SnHgSe2 (P4/mmm)

This crystal was derived from SnGeTe2 (P4/mmm; itself made from GeTe by substitution) by replacing Te by Se, then replacing Ge by Hg.

Structure relaxed by r2SCAN in the program VASP. Also run on that structure: LDA (GPAW). Relaxed separately: PBEsol (VASP) and the machine-learned potential PET-OMAD-S.

Computing times, on virtual CPUs of a shared Intel Xeon server
Method | k-points | One run
r2SCAN (VASP) | 10×10×7 | not given
r2SCAN (GPAW) | 10×10×7 | 2.6 min on 6 CPUs
PBEsol (VASP) | 10×10×7 | not given
LDA (GPAW) | 10×10×7 | 1.8 min on 2 CPUs
r2SCAN (GPAW, second run) | 10×10×7 | 2.4 min on 4 CPUs
PET-OMAD-S | n/a | under 1 s on 1 CPU
One run is the wall time to compute the 4-atom cell from scratch, at fixed geometry with those k-points, plus any analysis of its bands, orbitals and charges, which differs between methods.

A machine-learned potential finds that this structure, once disturbed, distorts and gains at least 9 meV per atom. The Fermi velocity is from interpolated bands, which at times puts it 10 to 20% too low. The density of states is a broadened average over interpolated bands, and can be 20% or more from the value at the Fermi level itself.

Tetragonal, P4/mmm (No. 123), with a = 4.151 Å, c = 5.857 Å
Hg 1d (1/2, 1/2, 1/2)
Sn 1a (0, 0, 0)
Se 1b (0, 0, 1/2), 1c (1/2, 1/2, 0)

Property | Method and value
Formation energy (eV/atom) | r2SCAN gives −0.277, PBEsol gives −0.290, PET-OMAD-S gives −0.291
Volume per atom (Å³) | r2SCAN gives 25.22, PBEsol gives 24.39, PET-OMAD-S gives 24.17
Bulk modulus (GPa) | PET-OMAD-S gives 63
Density of states at E_F (states/eV per atom) | r2SCAN gives 0.23, PBEsol gives 0.25, LDA gives 0.25
Highest phonon at Γ (cm⁻¹) | PBEsol gives 133, PET-OMAD-S gives 142
Mean Fermi velocity (10⁵ m/s) | r2SCAN gives 8.6, PBEsol gives 8.4, LDA gives 7.9

It has no band gap in r2SCAN.

At 0 K, PBEsol finds no imaginary vibration at the zone centre.